Relaxed structures: Mo5Si3

In Mo5Si3, one Mo atom in 20 (6-fold site) was replaced by Zr or Au. All runs used one cell of 32 atoms, in which the atoms and the lattice relaxed.

Zr substituting for Mo (6-fold site) in Mo5Si3 (C2/c), 1 in 20, relaxed in r2SCAN:
32
Lattice="-4.8357 -4.8369 -2.4623 4.8357 -4.8369 -2.4623 0 -0.0009 9.851" pbc="T T T"
Mo 0.716 -7.516 -2.469
Si -1.654 -6.486 -2.541
Mo 2.677 -5.56 -2.471
Si -0.001 -9.668 -1.225
Si -4.833 -4.837 -1.231
Zr -0.006 -4.837 -1.231
Mo -0.738 -7.511 0.017
Mo -2.675 -5.574 0.015
Mo 2.677 -4.114 0.009
Mo 0.716 -2.158 0.007
Si 1.646 -6.485 0.063
Si -1.654 -3.188 0.079
Mo 0 -4.837 1.265
Si 1.621 -3.218 2.442
Mo 0.75 -7.511 2.475
Si -1.615 -6.458 2.457
Mo 2.674 -5.581 2.48
Mo -2.673 -4.103 2.48
Mo -0.73 -2.161 2.483
Si -4.834 -4.837 3.695
Mo 0.003 -4.837 3.695
Mo -0.73 -7.513 4.906
Si 1.621 -6.457 4.947
Mo -2.673 -5.571 4.909
Mo 2.674 -4.094 4.909
Si -1.615 -3.217 4.932
Mo 0.75 -2.164 4.914
Mo 0 -4.838 6.124
Si 1.646 -3.19 7.327
Mo -2.675 -4.101 7.374
Mo -0.738 -2.164 7.372
Si -0.001 -0.006 8.614

Zr substituting for Mo (6-fold site) in Mo5Si3 (C2/c), 1 in 20, relaxed in PBEsol:
32
Lattice="-4.8159 -4.817 -2.4499 4.8159 -4.817 -2.4499 0 -0.0004 9.8006" pbc="T T T"
Mo 0.713 -7.481 -2.456
Si -1.647 -6.459 -2.521
Mo 2.663 -5.537 -2.459
Si -0.001 -9.63 -1.219
Si -4.814 -4.817 -1.225
Zr -0.006 -4.817 -1.225
Mo -0.734 -7.477 0.016
Mo -2.661 -5.55 0.015
Mo 2.663 -4.097 0.009
Mo 0.713 -2.153 0.007
Si 1.639 -6.459 0.056
Si -1.647 -3.175 0.072
Mo 0 -4.817 1.254
Si -1.609 -6.433 2.444
Si 1.617 -3.203 2.43
Mo 0.745 -7.476 2.461
Mo 2.658 -5.556 2.465
Mo -2.659 -4.088 2.465
Mo -0.726 -2.157 2.468
Si -4.815 -4.817 3.675
Mo 0.003 -4.817 3.675
Mo -0.726 -7.478 4.883
Si 1.617 -6.431 4.921
Mo -2.659 -5.546 4.886
Mo 2.658 -4.079 4.886
Si -1.609 -3.202 4.907
Mo 0.745 -2.159 4.89
Mo 0 -4.818 6.097
Mo -2.661 -4.084 7.336
Si 1.639 -3.176 7.295
Mo -0.734 -2.158 7.335
Si -0.001 -0.005 8.57

Zr substituting for Mo (6-fold site) in Mo5Si3 (C2/c), 1 in 20, relaxed in HSE06:
32
Lattice="-4.8132 -4.8139 -2.4511 4.8132 -4.8139 -2.4511 0 -0.0018 9.8078" pbc="T T T"
Mo 0.716 -7.474 -2.456
Si -1.644 -6.456 -2.528
Mo 2.659 -5.535 -2.46
Si 0 -9.621 -1.219
Si -4.81 -4.814 -1.225
Zr -0.004 -4.814 -1.225
Mo -0.742 -7.465 0.016
Mo -2.653 -5.553 0.014
Mo 2.659 -4.093 0.01
Mo 0.716 -2.154 0.006
Si 1.64 -6.455 0.063
Si -1.644 -3.172 0.078
Mo -0.001 -4.816 1.264
Si -1.611 -6.428 2.447
Si 1.61 -3.206 2.43
Mo 0.747 -7.469 2.467
Mo 2.657 -5.556 2.473
Mo -2.655 -4.081 2.47
Mo -0.726 -2.155 2.474
Si -4.809 -4.815 3.679
Mo 0.001 -4.815 3.679
Mo -0.726 -7.475 4.884
Si 1.61 -6.424 4.927
Mo -2.655 -5.549 4.887
Mo 2.657 -4.075 4.885
Si -1.611 -3.202 4.91
Mo 0.747 -2.161 4.891
Mo -0.001 -4.814 6.094
Mo -2.653 -4.077 7.344
Si 1.64 -3.175 7.295
Mo -0.742 -2.165 7.341
Si 0 -0.009 8.576

Au substituting for Mo (6-fold site) in Mo5Si3 (C2/c), 1 in 20, relaxed in r2SCAN:
32
Lattice="-4.8136 -4.8154 -2.4681 4.8136 -4.8154 -2.4681 0 -0.0003 9.8727" pbc="T T T"
Mo 0.741 -7.486 -2.476
Si -1.594 -6.415 -2.509
Mo 2.663 -5.566 -2.477
Si 0.001 -9.621 -1.226
Au 0.004 -4.815 -1.234
Si 4.804 -4.815 -1.234
Mo -0.733 -7.474 0.007
Si 1.599 -6.404 0.044
Mo -2.666 -5.539 0.002
Mo 2.663 -4.064 0.009
Si -1.594 -3.216 0.041
Mo 0.741 -2.145 0.008
Mo -0.002 -4.815 1.335
Mo 0.742 -7.481 2.488
Si -1.622 -6.433 2.493
Mo 2.668 -5.549 2.494
Mo -2.664 -4.057 2.486
Si 1.615 -3.188 2.488
Mo -0.751 -2.138 2.489
Si -4.803 -4.816 3.702
Mo 0 -4.816 3.702
Mo -0.751 -7.493 4.916
Si 1.615 -6.444 4.917
Mo -2.664 -5.574 4.919
Mo 2.668 -4.082 4.911
Si -1.622 -3.198 4.912
Mo 0.742 -2.151 4.917
Mo -0.002 -4.817 6.07
Mo -2.666 -4.092 7.402
Si 1.599 -3.227 7.361
Mo -0.733 -2.157 7.398
Si 0.001 -0.01 8.631

Au substituting for Mo (6-fold site) in Mo5Si3 (C2/c), 1 in 20, relaxed in PBEsol:
32
Lattice="-4.7951 -4.7966 -2.4571 4.7951 -4.7966 -2.4571 0 -0.0005 9.8295" pbc="T T T"
Mo 0.739 -7.455 -2.466
Si -1.589 -6.392 -2.501
Mo 2.652 -5.544 -2.467
Si 0.001 -9.584 -1.221
Au 0.004 -4.797 -1.228
Si 4.787 -4.797 -1.228
Mo -0.729 -7.442 0.008
Si 1.595 -6.381 0.044
Mo -2.653 -5.516 0.004
Mo 2.652 -4.049 0.01
Si -1.589 -3.201 0.044
Mo 0.739 -2.138 0.009
Mo -0.002 -4.797 1.33
Mo 0.735 -7.447 2.479
Si -1.619 -6.411 2.476
Mo 2.652 -5.525 2.483
Mo -2.651 -4.044 2.476
Si 1.612 -3.173 2.47
Mo -0.746 -2.133 2.478
Si -4.786 -4.797 3.686
Mo -0.001 -4.797 3.686
Mo -0.746 -7.461 4.894
Si 1.612 -6.421 4.902
Mo -2.651 -5.55 4.897
Mo 2.652 -4.069 4.889
Si -1.619 -3.183 4.897
Mo 0.735 -2.147 4.894
Mo -0.002 -4.797 6.043
Si 1.595 -3.212 7.329
Mo -2.653 -4.078 7.368
Mo -0.729 -2.152 7.364
Si 0.001 -0.01 8.593

Au substituting for Mo (6-fold site) in Mo5Si3 (C2/c), 1 in 20, relaxed in HSE06:
32
Lattice="-4.7918 -4.7939 -2.4586 4.7918 -4.7939 -2.4586 0 -0.0004 9.8352" pbc="T T T"
Mo 0.73 -7.445 -2.469
Si -1.593 -6.393 -2.499
Mo 2.643 -5.538 -2.473
Si 0 -9.578 -1.22
Au -0.002 -4.794 -1.229
Si 4.779 -4.794 -1.229
Mo -0.724 -7.434 0.011
Si 1.594 -6.376 0.042
Mo -2.649 -5.505 0.005
Mo 2.643 -4.05 0.015
Si -1.593 -3.195 0.04
Mo 0.73 -2.143 0.011
Mo -0.001 -4.792 1.33
Mo 0.742 -7.443 2.479
Si -1.613 -6.404 2.49
Mo 2.651 -5.526 2.489
Mo -2.646 -4.035 2.476
Si 1.612 -3.168 2.483
Mo -0.748 -2.131 2.481
Si -4.777 -4.794 3.688
Mo 0.003 -4.794 3.688
Mo -0.748 -7.457 4.896
Si 1.612 -6.42 4.894
Mo -2.646 -5.553 4.901
Mo 2.651 -4.062 4.888
Si -1.613 -3.185 4.886
Mo 0.742 -2.145 4.898
Mo -0.001 -4.796 6.047
Si 1.594 -3.213 7.335
Mo -2.649 -4.084 7.372
Mo -0.724 -2.154 7.365
Si 0 -0.011 8.596

Au substituting for Mo (6-fold site) in Mo5Si3 (C2/c), 1 in 20, relaxed in HISS:
32
Lattice="-4.7736 -4.7749 -2.4487 4.7736 -4.7749 -2.4487 0 -0.0015 9.7974" pbc="T T T"
Mo 0.723 -7.417 -2.459
Si -1.59 -6.37 -2.486
Mo 2.635 -5.514 -2.464
Si 0 -9.54 -1.214
Au -0.003 -4.775 -1.224
Si 4.76 -4.775 -1.224
Mo -0.722 -7.409 0.014
Si 1.589 -6.353 0.041
Mo -2.644 -5.482 0.006
Mo 2.635 -4.036 0.016
Si -1.59 -3.18 0.038
Mo 0.723 -2.133 0.011
Mo 0 -4.773 1.322
Mo 0.742 -7.419 2.467
Si -1.604 -6.377 2.485
Mo 2.646 -5.507 2.478
Mo -2.639 -4.021 2.464
Si 1.606 -3.157 2.479
Mo -0.743 -2.12 2.47
Si -4.758 -4.776 3.675
Mo 0.004 -4.776 3.675
Mo -0.743 -7.432 4.88
Si 1.606 -6.394 4.87
Mo -2.639 -5.53 4.885
Mo 2.646 -4.045 4.871
Si -1.604 -3.175 4.864
Mo 0.742 -2.132 4.882
Mo 0 -4.779 6.028
Mo -2.644 -4.069 7.344
Si 1.589 -3.198 7.308
Mo -0.722 -2.143 7.336
Si 0 -0.011 8.563
